Relaxed structures: TiB2

In TiB2, one Ti atom in 8 was replaced by Zn, Ga or Ir. All runs used one cell of 24 atoms, in which the atoms and the lattice relaxed.

Zn substituting for Ti in TiB2 (P6/mmm), 1 in 8, relaxed in r2SCAN:
{"group": "P6/mmm", "cell": {"a": 6.04, "c": 6.531}, "sites": [["B", "4h", "1/3", "2/3", 0.2521], ["B", "12o", 0.1672, 0.3345, 0.2536], ["Ti", "1b", 0, 0, 0.5], ["Ti", "3f", 0, 0.5, 0], ["Ti", "3g", 0, 0.5, 0.5], ["Zn", "1a", 0, 0, 0]]}

Zn substituting for Ti in TiB2 (P6/mmm), 1 in 8, relaxed in PBEsol:
{"group": "P6/mmm", "cell": {"a": 6.025, "c": 6.452}, "sites": [["B", "4h", "1/3", "2/3", 0.2515], ["B", "12o", 0.1673, 0.3346, 0.2538], ["Ti", "1b", 0, 0, 0.5], ["Ti", "3f", 0, 0.5, 0], ["Ti", "3g", 0, 0.5, 0.5], ["Zn", "1a", 0, 0, 0]]}

Zn substituting for Ti in TiB2 (P6/mmm), 1 in 8, relaxed in r2SCAN+SOC:
{"group": "P6/mmm", "cell": {"a": 6.039, "c": 6.531}, "sites": [["B", "4h", "1/3", "2/3", 0.2521], ["B", "12o", 0.1672, 0.3345, 0.2535], ["Ti", "1b", 0, 0, 0.5], ["Ti", "3f", 0, 0.5, 0], ["Ti", "3g", 0, 0.5, 0.5], ["Zn", "1a", 0, 0, 0]]}

Ga substituting for Ti in TiB2 (P6/mmm), 1 in 8, relaxed in r2SCAN:
{"group": "P6/mmm", "cell": {"a": 6.029, "c": 6.547}, "sites": [["B", "4h", "1/3", "2/3", 0.2505], ["B", "12o", 0.167, 0.334, 0.2536], ["Ga", "1a", 0, 0, 0], ["Ti", "1b", 0, 0, 0.5], ["Ti", "3f", 0, 0.5, 0], ["Ti", "3g", 0, 0.5, 0.5]]}

Ga substituting for Ti in TiB2 (P6/mmm), 1 in 8, relaxed in PBEsol:
{"group": "P6/mmm", "cell": {"a": 6.016, "c": 6.472}, "sites": [["B", "4h", "1/3", "2/3", 0.2503], ["B", "12o", 0.1671, 0.3342, 0.254], ["Ga", "1a", 0, 0, 0], ["Ti", "1b", 0, 0, 0.5], ["Ti", "3f", 0, 0.5, 0], ["Ti", "3g", 0, 0.5, 0.5]]}

Ga substituting for Ti in TiB2 (P6/mmm), 1 in 8, relaxed in r2SCAN+SOC:
{"group": "P6/mmm", "cell": {"a": 6.029, "c": 6.547}, "sites": [["B", "4h", "1/3", "2/3", 0.2505], ["B", "12o", 0.167, 0.334, 0.2536], ["Ga", "1a", 0, 0, 0], ["Ti", "1b", 0, 0, 0.5], ["Ti", "3f", 0, 0.5, 0], ["Ti", "3g", 0, 0.5, 0.5]]}

Ir substituting for Ti in TiB2 (P6/mmm), 1 in 8, relaxed in r2SCAN:
{"group": "P6/mmm", "cell": {"a": 6.064, "c": 6.437}, "sites": [["B", "4h", "1/3", "2/3", 0.2484], ["B", "12o", 0.168, 0.336, 0.2548], ["Ir", "1a", 0, 0, 0], ["Ti", "1b", 0, 0, 0.5], ["Ti", "3f", 0, 0.5, 0], ["Ti", "3g", 0, 0.5, 0.5]]}

Ir substituting for Ti in TiB2 (P6/mmm), 1 in 8, relaxed in PBEsol:
{"group": "P6/mmm", "cell": {"a": 6.05, "c": 6.362}, "sites": [["B", "4h", "1/3", "2/3", 0.2481], ["B", "12o", 0.1681, 0.3361, 0.255], ["Ir", "1a", 0, 0, 0], ["Ti", "1b", 0, 0, 0.5], ["Ti", "3f", 0, 0.5, 0], ["Ti", "3g", 0, 0.5, 0.5]]}

Ir substituting for Ti in TiB2 (P6/mmm), 1 in 8, relaxed in r2SCAN+SOC:
{"group": "P6/mmm", "cell": {"a": 6.063, "c": 6.44}, "sites": [["B", "4h", "1/3", "2/3", 0.2485], ["B", "12o", 0.168, 0.3359, 0.2547], ["Ir", "1a", 0, 0, 0], ["Ti", "1b", 0, 0, 0.5], ["Ti", "3f", 0, 0.5, 0], ["Ti", "3g", 0, 0.5, 0.5]]}
